Relaxed structures: Pt3In5Al

One point defect at a time was put into Pt3In5Al: Al vacancy; In vacancy (site 2 of 5). The perfect cell has 36 atoms. Its lattice was held, and the atoms relaxed.

A neutral Al vacancy in Pt3In5Al (P3m1), 36-atom cell, relaxed in PBEsol (VASP):
{"group": "P3m1", "cell": {"a": 8.831, "c": 11.127}, "sites": [["Al", "3d", 0.0014, 0.5007, 0.0849], ["In", "1a", 0, 0, 0.5897], ["In", "1b", "1/3", "2/3", 0.4098], ["In", "1b", "1/3", "2/3", 0.9055], ["In", "1c", "2/3", "1/3", 0.2428], ["In", "1c", "2/3", "1/3", 0.7611], ["In", "3d", 0.1574, 0.3147, 0.2395], ["In", "3d", 0.1663, 0.3325, 0.7553], ["In", "3d", 0.3203, 0.1602, 0.9299], ["In", "3d", 0.3391, 0.1695, 0.4189], ["In", "3d", 0.5003, 0.0005, 0.5759], ["Pt", "1a", 0, 0, 0.3488], ["Pt", "1b", "1/3", "2/3", 0.6605], ["Pt", "1c", "2/3", "1/3", 0.0064], ["Pt", "3d", 0.0011, 0.5005, 0.3179], ["Pt", "3d", 0.1779, 0.3558, 0.0041], ["Pt", "3d", 0.3362, 0.1681, 0.6704]]}

A neutral In vacancy (site 2 of 5) in Pt3In5Al (P3m1), 36-atom cell, relaxed in PBEsol (VASP) (doubtful: the result may have an error that comes from the set-up or the analysis):
{"group": "P3m1", "cell": {"a": 8.831, "c": 11.127}, "sites": [["Al", "1c", "2/3", "1/3", 0.0858], ["Al", "3d", 0.1666, 0.3332, 0.0841], ["In", "1a", 0, 0, 0.9297], ["In", "1b", "1/3", "2/3", 0.24], ["In", "1b", "1/3", "2/3", 0.7512], ["In", "1c", "2/3", "1/3", 0.5755], ["In", "3d", 0.0005, 0.5003, 0.9204], ["In", "3d", 0.1562, 0.3125, 0.569], ["In", "3d", 0.3211, 0.1606, 0.2511], ["In", "3d", 0.337, 0.1685, 0.7586], ["In", "3d", 0.5007, 0.0015, 0.4181], ["Pt", "1a", 0, 0, 0.6838], ["Pt", "1b", "1/3", "2/3", 0.0051], ["Pt", "1c", "2/3", "1/3", 0.3171], ["Pt", "3d", 0.0004, 0.5002, 0.666], ["Pt", "3d", 0.1714, 0.3428, 0.32], ["Pt", "3d", 0.3352, 0.1676, 0.0108]]}
